Relaxed structures: Ga8TeSe5S2

One point defect at a time was put into Ga8TeSe5S2: S vacancy (site 2 of 2); Ga vacancy (site 5 of 8); Te interstitial. The perfect cell has 32 atoms. Its lattice was held, and the atoms relaxed.

A neutral S vacancy (site 2 of 2) in Ga8TeSe5S2 (Pm), 32-atom cell, relaxed in r2SCAN+D3(BJ):
31
Lattice="-6.4809 3.7576 -0.0062 6.4809 3.7576 0.0062 -0.0157 -3.7576 -16.205" pbc="T T T"
Ga -3.459 -0.485 -15.034
Ga 0.027 -1.798 -14.865
Ga 3.56 -0.209 -14.789
Ga -0.347 2.034 -14.802
S -2.116 -1.899 -13.839
Se 1.094 0.09 -13.802
Se -5.404 0.032 -13.694
Se -1.092 0.021 -10.575
Se -4.316 1.898 -10.582
Se 2.158 1.895 -10.568
Se -1.091 3.768 -10.57
Ga 1.076 0.015 -9.425
Ga -2.166 1.892 -9.403
Ga 4.316 1.897 -9.412
Ga 1.081 3.777 -9.423
Ga 1.077 0.011 -6.993
Ga -2.172 1.892 -6.974
Ga 4.31 1.89 -6.981
Ga 1.078 3.775 -6.991
Se -1.084 0.008 -5.833
Se -4.339 1.893 -5.82
Se 2.142 1.893 -5.826
Se -1.083 3.772 -5.832
Te -2.126 1.842 -2.542
Te -2.178 5.64 -2.494
S -5.423 3.776 -2.126
S 1.105 3.801 -2.014
Ga -3.31 3.722 -1.214
Ga 0.067 1.901 -1.093
Ga 3.213 3.776 -1.024
Ga 0.039 5.674 -1.046

A neutral S vacancy (site 2 of 2) in Ga8TeSe5S2 (Pm), 32-atom cell, relaxed in rVV10:
31
Lattice="-6.6308 3.8462 -0.0037 6.6308 3.8462 0.0037 -0.0098 -3.8462 -16.1269" pbc="T T T"
Ga -3.515 -0.446 -14.944
Ga 0.022 -1.851 -14.762
Ga 3.585 -0.221 -14.678
Ga -0.351 2.036 -14.688
S -2.177 -1.941 -13.744
Se -5.528 0.021 -13.577
Se 1.105 0.071 -13.644
Se -1.106 0.024 -10.578
Se -4.4 1.944 -10.586
Se 2.221 1.94 -10.572
Se -1.104 3.857 -10.57
Ga 1.114 0.016 -9.404
Ga -2.204 1.936 -9.378
Ga 4.428 1.942 -9.392
Ga 1.121 3.868 -9.4
Ga 1.117 0.011 -6.924
Ga -2.21 1.938 -6.902
Ga 4.423 1.934 -6.913
Ga 1.117 3.864 -6.921
Se -1.093 0.008 -5.739
Se -4.428 1.939 -5.717
Se 2.204 1.937 -5.73
Se -1.092 3.861 -5.734
Te -2.187 1.888 -2.577
Te 4.404 1.945 -2.556
S -5.551 3.872 -2.165
S 1.117 3.878 -2.087
Ga -3.386 3.837 -1.263
Ga 0.065 1.952 -1.117
Ga 3.258 3.863 -1.056
Ga 0.042 5.798 -1.075

A neutral Ga vacancy (site 5 of 8) in Ga8TeSe5S2 (Pm), 32-atom cell, relaxed in r2SCAN+D3(BJ):
31
Lattice="-6.4809 3.7576 -0.0062 6.4809 3.7576 0.0062 -0.0157 -3.7576 -16.205" pbc="T T T"
Ga 0.157 -1.872 -14.918
Ga 0.157 1.872 -14.918
Ga -2.862 0 -14.651
Se 1.858 0 -14.72
S -1.816 -1.828 -13.865
S -1.816 1.828 -13.865
Se -5.198 0 -13.787
Se -1.115 0 -10.565
Se -4.354 1.883 -10.562
Se 2.127 1.875 -10.556
Se -1.114 3.758 -10.572
Ga 1.041 0 -9.4
Ga -2.187 1.881 -9.412
Ga 4.294 1.877 -9.405
Ga 1.042 3.758 -9.41
Ga 1.035 0 -6.963
Ga -2.209 1.88 -6.97
Ga 4.272 1.878 -6.964
Ga 1.034 3.758 -6.969
Se -1.129 0 -5.805
Se -4.373 1.878 -5.808
Se 2.108 1.88 -5.802
Se -1.131 3.758 -5.803
Te -2.46 1.781 -2.242
Te 4.021 1.977 -2.236
S 0.749 3.758 -2.18
S -5.45 3.758 -2.099
Ga -0.104 1.803 -1.121
Ga -0.104 5.712 -1.121
Ga -3.432 3.758 -0.877
Ga 2.652 3.758 -0.867

A neutral Ga vacancy (site 5 of 8) in Ga8TeSe5S2 (Pm), 32-atom cell, relaxed in rVV10:
31
Lattice="-6.6308 3.8462 -0.0037 6.6308 3.8462 0.0037 -0.0098 -3.8462 -16.1269" pbc="T T T"
Ga 0.161 -1.91 -14.816
Ga 0.161 1.91 -14.816
Se 1.923 0 -14.609
Ga -2.931 0 -14.545
S -1.865 -1.872 -13.755
S -1.865 1.872 -13.755
Se -5.325 0 -13.648
Se -1.135 0 -10.574
Se -4.447 1.927 -10.564
Se 2.184 1.919 -10.561
Se -1.134 3.846 -10.582
Ga 1.071 0 -9.38
Ga -2.227 1.925 -9.391
Ga 4.404 1.921 -9.387
Ga 1.07 3.846 -9.39
Ga 1.065 0 -6.89
Ga -2.254 1.924 -6.898
Ga 4.377 1.922 -6.894
Ga 1.062 3.846 -6.897
Se -1.148 0 -5.706
Se -4.47 1.921 -5.708
Se 2.161 1.925 -5.704
Se -1.151 3.846 -5.7
Te -2.519 1.826 -2.306
Te 4.112 2.02 -2.303
S 0.769 3.846 -2.226
S -5.577 3.846 -2.141
Ga -0.114 1.843 -1.149
Ga -0.114 5.849 -1.149
Ga -3.506 3.846 -0.899
Ga 2.72 3.846 -0.905

A neutral Te interstitial in Ga8TeSe5S2 (Pm), 32-atom cell, relaxed in r2SCAN+D3(BJ):
33
Lattice="-6.4809 3.7576 -0.0062 6.4809 3.7576 0.0062 -0.0157 -3.7576 -16.205" pbc="T T T"
Ga -3.158 -0.029 -14.673
Ga -0.022 -1.97 -14.61
Ga 3.379 -0.038 -14.607
Ga 0.011 1.857 -14.596
S -2.136 -1.888 -13.612
Se 1.133 -0.061 -13.569
S -2.12 1.826 -13.619
Se -5.333 -0.038 -13.484
Se -1.182 0.114 -10.743
Se -4.375 1.981 -10.696
Se -1.194 3.838 -10.709
Se 2.064 1.974 -10.595
Ga 0.951 0.057 -9.565
Ga 4.276 1.994 -9.567
Ga 0.958 3.906 -9.567
Ga -2.233 1.962 -9.514
Ga 0.887 -0.001 -7.168
Ga 4.343 2.019 -7.166
Ga 0.909 3.986 -7.169
Ga -2.27 2.001 -7.091
Se 2.043 1.983 -6.322
Se -1.197 0.125 -5.892
Se -4.438 2.013 -5.934
Se -1.209 3.894 -5.942
Te 1.49 2.89 -3.823
Te -2.106 1.824 -2.334
Te -2.052 5.574 -2.317
S -5.331 3.667 -1.848
S 1.169 3.671 -1.427
Ga -3.213 3.707 -0.9
Ga 0.028 1.685 -0.81
Ga 3.425 3.693 -0.807
Ga 0.055 5.664 -0.782

A neutral Te interstitial in Ga8TeSe5S2 (Pm), 32-atom cell, relaxed in rVV10:
33
Lattice="-6.6308 3.8462 -0.0037 6.6308 3.8462 0.0037 -0.0098 -3.8462 -16.1269" pbc="T T T"
Ga -3.241 -0.007 -14.599
Ga -0.031 -1.999 -14.512
Ga 3.452 -0.02 -14.514
Ga -0.003 1.924 -14.52
S -2.195 -1.908 -13.511
Se 1.148 -0.039 -13.467
S -2.18 1.885 -13.519
Se -5.461 -0.023 -13.375
Se -1.193 0.108 -10.736
Se -4.448 2.016 -10.688
Se -1.212 3.909 -10.703
Se 2.13 2 -10.578
Ga 0.998 3.988 -9.557
Ga 0.987 0.035 -9.532
Ga -2.264 1.992 -9.465
Ga 4.399 2.029 -9.542
Ga 0.925 -0.054 -7.092
Ga 4.497 2.043 -7.098
Ga 0.949 4.068 -7.117
Ga -2.301 2.03 -6.993
Se 2.121 1.996 -6.31
Se -1.198 0.108 -5.774
Se -4.52 2.024 -5.809
Se -1.202 3.967 -5.827
Te 1.52 2.934 -3.812
Te -2.173 1.892 -2.404
Te -2.134 5.733 -2.396
S -5.476 3.777 -1.906
S 1.175 3.784 -1.39
Ga -3.311 3.817 -0.951
Ga -0.002 1.734 -0.832
Ga 3.5 3.808 -0.836
Ga 0.019 5.832 -0.829
